Relaxed structures: PbSnSTe

Biaxial strain was applied to PbSnSTe in the (0001) plane. Positive strain is tensile. The atoms and the rest of the lattice relaxed, so that the only stress is the imposed one.

PbSnSTe (R3m), -1.2% biaxial strain in the (0001) plane, relaxed in PBEsol (VASP):
{"group": "R3m", "cell": {"a": 4.259, "c": 21.317}, "sites": [["Pb", "3a", 0, 0, 0.0085], ["S", "3a", 0, 0, 0.7535], ["Sn", "3a", 0, 0, 0.4908], ["Te", "3a", 0, 0, 0.2472]]}

PbSnSTe (R3m), +1.2% biaxial strain in the (0001) plane, relaxed in PBEsol (VASP):
{"group": "R3m", "cell": {"a": 4.362, "c": 20.757}, "sites": [["Pb", "3a", 0, 0, 0.0092], ["S", "3a", 0, 0, 0.7532], ["Sn", "3a", 0, 0, 0.4905], ["Te", "3a", 0, 0, 0.2471]]}

PbSnSTe (R3m), +2.4% biaxial strain in the (0001) plane, relaxed in PBEsol (VASP):
{"group": "R3m", "cell": {"a": 4.414, "c": 20.468}, "sites": [["Pb", "3a", 0, 0, 0.0098], ["S", "3a", 0, 0, 0.7527], ["Sn", "3a", 0, 0, 0.4906], ["Te", "3a", 0, 0, 0.2469]]}

PbSnSTe (R3m), +2.4% biaxial strain in the (0001) plane, other dimensions held, relaxed in PBEsol (VASP):
{"group": "R3m", "cell": {"a": 4.414, "c": 21.033}, "sites": [["Pb", "3a", 0, 0, 0.0099], ["S", "3a", 0, 0, 0.7519], ["Sn", "3a", 0, 0, 0.4916], ["Te", "3a", 0, 0, 0.2466]]}
